Crystal record: In2Al5GaSb2As6 (Fmm2)

In2Al5GaSb2As6 was modelled from InAl3PAs3 (Pmm2; itself made from AlAs by substitution) by replacing P by Sb, then replacing 16.7% of the Al by Ga in an ordered pattern.

Structure relaxed by HSE06 in the program VASP. Relaxed separately: r2SCAN (VASP) and the machine-learned potential PET-OMat-S.

Computing times, on virtual CPUs of a shared Intel Xeon server
Method | k-points | One run
HSE06 (VASP) | 2×2×2 | 4.6 min on 8 CPUs
r2SCAN (VASP) | 4×4×4 | 3.7 min on 4 CPUs
mBEEF (VASP) | 4×4×4 | 3.7 min on 4 CPUs
PET-OMat-S | n/a | under 1 s on 1 CPU
One run is the wall time to compute the 16-atom cell from scratch, at fixed geometry with those k-points, plus any analysis of its bands, orbitals and charges, which differs between methods. Semilocal runs correct the energies, forces and stresses of HSE06 (VASP) for a coarse k-mesh, and a single run's time leaves them out.

Spin-orbit coupling is left out of the properties listed below, though the crystal holds Sb. The HSE06 k-mesh is coarse, which can put its gap about 0.1 eV off.

Property | Method and value
Band gap (eV) | HSE06 gives 1.38, r2SCAN gives 1.06
Formation energy (eV/atom) | HSE06 gives −0.447, r2SCAN gives −0.439, PET-OMat-S gives −0.303
Volume per atom (Å³) | HSE06 gives 25.68, r2SCAN gives 25.74, PET-OMat-S gives 26.59
Bulk modulus (GPa) | PET-OMat-S gives 56

In HSE06 the gap is direct in this ordered cell; the valence edge is mainly Sb p and As p. PBEsol in the program VASP disagrees on the band gap, giving 0.58 eV. Local-orbital LDA in the program SIESTA disagrees on the band gap, giving 0.62 eV. The tight-binding model GFN1-xTB has no result, as it failed a test of convergence.

At 0 K, PET-OMat-S finds no imaginary vibration in a supercell of 64 atoms.

The crystal is orthorhombic, Fmm2 (No. 42), with a = 8.336 Å, b = 8.341 Å, c = 23.638 Å. Its sites are Ga 4a (0, 0, 0.0064); Al 4a (0, 0, 0.5080), 8b (1/4, 1/4, 0.1232), 8b (1/4, 1/4, 0.3721); Sb 8d (0.249, 0, 0.4398); As 8c (0, 0.249, 0.0655), 8d (0.250, 0, 0.1800), 8c (0, 0.250, 0.3148); In 4a (0, 0, 0.7475), 4a (0, 0, 0.2472).